Relaxed structures: Ru2CoNiAl4

In Ru2CoNiAl4, every Ru atom was replaced by Rh, W or Ir. Each began in the structure of Ru2CoNiAl4, and the atoms and the lattice relaxed within its symmetry.

Ru2CoNiAl4 (P4/mmm), relaxed in r2SCAN (VASP):
{"group": "P4/mmm", "cell": {"a": 4.164, "c": 5.753}, "sites": [["Al", "4i", 0, 0.5, 0.2528], ["Co", "1b", 0, 0, 0.5], ["Ni", "1d", 0.5, 0.5, 0.5], ["Ru", "1a", 0, 0, 0], ["Ru", "1c", 0.5, 0.5, 0]]}

Ru2CoNiAl4 (P4/mmm), relaxed in PBEsol (VASP):
{"group": "P4/mmm", "cell": {"a": 4.154, "c": 5.755}, "sites": [["Al", "4i", 0, 0.5, 0.254], ["Co", "1b", 0, 0, 0.5], ["Ni", "1d", 0.5, 0.5, 0.5], ["Ru", "1a", 0, 0, 0], ["Ru", "1c", 0.5, 0.5, 0]]}

Ru2CoNiAl4 (P4/mmm), relaxed in OFR2 (VASP):
{"group": "P4/mmm", "cell": {"a": 4.153, "c": 5.747}, "sites": [["Al", "4i", 0, 0.5, 0.2541], ["Co", "1b", 0, 0, 0.5], ["Ni", "1d", 0.5, 0.5, 0.5], ["Ru", "1a", 0, 0, 0], ["Ru", "1c", 0.5, 0.5, 0]]}

Rh2CoNiAl4 (P4/mmm), relaxed in r2SCAN (VASP):
{"group": "P4/mmm", "cell": {"a": 4.149, "c": 5.755}, "sites": [["Al", "4i", 0, 0.5, 0.2625], ["Co", "1b", 0, 0, 0.5], ["Ni", "1d", 0.5, 0.5, 0.5], ["Rh", "1a", 0, 0, 0], ["Rh", "1c", 0.5, 0.5, 0]]}

Rh2CoNiAl4 (P4/mmm), relaxed in PBEsol (VASP):
{"group": "P4/mmm", "cell": {"a": 4.147, "c": 5.746}, "sites": [["Al", "4i", 0, 0.5, 0.2624], ["Co", "1b", 0, 0, 0.5], ["Ni", "1d", 0.5, 0.5, 0.5], ["Rh", "1a", 0, 0, 0], ["Rh", "1c", 0.5, 0.5, 0]]}

W2CoNiAl4 (P4/mmm), relaxed in PBEsol (VASP):
{"group": "P4/mmm", "cell": {"a": 3.82, "c": 7.307}, "sites": [["Al", "4i", 0, 0.5, 0.2862], ["Co", "1b", 0, 0, 0.5], ["Ni", "1d", 0.5, 0.5, 0.5], ["W", "1a", 0, 0, 0], ["W", "1c", 0.5, 0.5, 0]]}

Ir2CoNiAl4 (P4/mmm), relaxed in r2SCAN (VASP):
{"group": "P4/mmm", "cell": {"a": 4.156, "c": 5.791}, "sites": [["Al", "4i", 0, 0.5, 0.2647], ["Co", "1b", 0, 0, 0.5], ["Ir", "1a", 0, 0, 0], ["Ir", "1c", 0.5, 0.5, 0], ["Ni", "1d", 0.5, 0.5, 0.5]]}

Ir2CoNiAl4 (P4/mmm), relaxed in PBEsol (VASP):
{"group": "P4/mmm", "cell": {"a": 4.152, "c": 5.788}, "sites": [["Al", "4i", 0, 0.5, 0.2648], ["Co", "1b", 0, 0, 0.5], ["Ir", "1a", 0, 0, 0], ["Ir", "1c", 0.5, 0.5, 0], ["Ni", "1d", 0.5, 0.5, 0.5]]}

Ir2CoNiAl4 (P4/mmm), relaxed in OFR2 (VASP):
{"group": "P4/mmm", "cell": {"a": 4.149, "c": 5.78}, "sites": [["Al", "4i", 0, 0.5, 0.265], ["Co", "1b", 0, 0, 0.5], ["Ir", "1a", 0, 0, 0], ["Ir", "1c", 0.5, 0.5, 0], ["Ni", "1d", 0.5, 0.5, 0.5]]}
